Relaxed structures: RuCoNiAl3

The amount of Pd in RuCoNiAl3 was varied, by putting it in place of one Ru atom in cells of 36 and 24 atoms. In each cell the atoms and the lattice relaxed.

RuCoNiAl3 (P3m1), relaxed in PBE (VASP):
{"group": "P3m1", "cell": {"a": 4.128, "c": 5.06}, "sites": [["Al", "1a", 0, 0, 0.8294], ["Al", "1b", "1/3", "2/3", 0.4958], ["Al", "1c", "2/3", "1/3", 0.1755], ["Co", "1a", 0, 0, 0.3357], ["Ni", "1c", "2/3", "1/3", 0.6659], ["Ru", "1b", "1/3", "2/3", 0.9978]]}

RuCoNiAl3 (P3m1), relaxed in TPSS (VASP):
{"group": "P3m1", "cell": {"a": 4.102, "c": 5.032}, "sites": [["Al", "1a", 0, 0, 0.8283], ["Al", "1b", "1/3", "2/3", 0.4959], ["Al", "1c", "2/3", "1/3", 0.1764], ["Co", "1a", 0, 0, 0.3356], ["Ni", "1c", "2/3", "1/3", 0.666], ["Ru", "1b", "1/3", "2/3", 0.9979]]}

Pd substituting for Ru in RuCoNiAl3 (P3m1), 16.7% Pd, spin-polarized, relaxed in PBE (VASP):
{"group": "P31m", "cell": {"a": 7.161, "c": 10.143}, "sites": [["Al", "1a", 0, 0, 0.2544], ["Al", "1a", 0, 0, 0.7487], ["Al", "2b", "1/3", "2/3", 0.2525], ["Al", "2b", "1/3", "2/3", 0.7517], ["Al", "3c", 0, 0.3334, 0.5852], ["Al", "3c", 0, 0.3371, 0.0877], ["Al", "3c", 0, 0.6622, 0.9107], ["Al", "3c", 0, 0.6662, 0.4122], ["Co", "3c", 0, 0.3309, 0.3325], ["Co", "3c", 0, 0.332, 0.832], ["Ni", "3c", 0, 0.6669, 0.1676], ["Ni", "3c", 0, 0.6685, 0.6667], ["Pd", "1a", 0, 0, 0.9995], ["Ru", "1a", 0, 0, 0.5009], ["Ru", "2b", "1/3", "2/3", 0.0008], ["Ru", "2b", "1/3", "2/3", 0.5014]]}

Pd substituting for Ru in RuCoNiAl3 (P3m1), 25% Pd, relaxed in PBE (VASP):
24
Lattice="-4.1477 -0.0147 -5.075 4.1477 -0.0147 -5.075 4.1477 -7.151 -0.0207" pbc="T T T"
Co 2.064 -5.989 -8.454
Al 2.055 -3.597 -7.645
Al 0 -0.033 -7.608
Ni 0 -4.784 -6.758
Ni 4.148 -4.791 -6.799
Ni -2.06 -1.211 -6.786
Ni 2.06 -1.211 -6.786
Al 2.096 -5.963 -5.968
Al 6.199 -5.963 -5.968
Al 0 -2.402 -5.964
Al 4.148 -2.426 -5.965
Pd 0 -7.158 -5.091
Ru 4.148 -7.164 -5.103
Ru 2.073 -3.591 -5.098
Al 4.148 -4.777 -4.189
Al 0 -4.745 -4.182
Al -2.048 -1.221 -4.18
Al 2.048 -1.221 -4.18
Co 2.084 -5.975 -3.378
Co 0 -2.389 -3.361
Co 4.148 -2.393 -3.417
Al 4.148 -7.153 -2.595
Al 2.092 -3.582 -2.57
Ru 2.075 -3.577 -0.023

Pd substituting for Ru in RuCoNiAl3 (P3m1), 25% Pd, relaxed in TPSS (VASP):
24
Lattice="-4.1204 -0.0125 -5.0447 4.1204 -0.0125 -5.0447 4.1204 -7.1078 -0.0176" pbc="T T T"
Co 2.05 -5.948 -8.401
Al 2.042 -3.572 -7.597
Al 0 -0.03 -7.565
Ni 4.12 -4.759 -6.754
Ni 0 -4.752 -6.716
Ni 2.047 -1.201 -6.745
Al 2.079 -5.926 -5.934
Al 6.162 -5.926 -5.934
Al 0 -2.385 -5.934
Al 4.12 -2.405 -5.932
Pd 0 -7.113 -5.058
Ru 4.12 -7.118 -5.069
Ru 2.059 -3.568 -5.066
Al 0 -4.718 -4.153
Al 4.12 -4.746 -4.157
Al -2.037 -1.21 -4.152
Al 2.037 -1.21 -4.152
Co 2.07 -5.936 -3.356
Co 4.12 -2.377 -3.394
Co 0 -2.374 -3.343
Al 4.12 -7.109 -2.573
Al 2.078 -3.559 -2.552
Ni 2.073 -1.189 -1.7
Ru 2.061 -3.555 -0.021
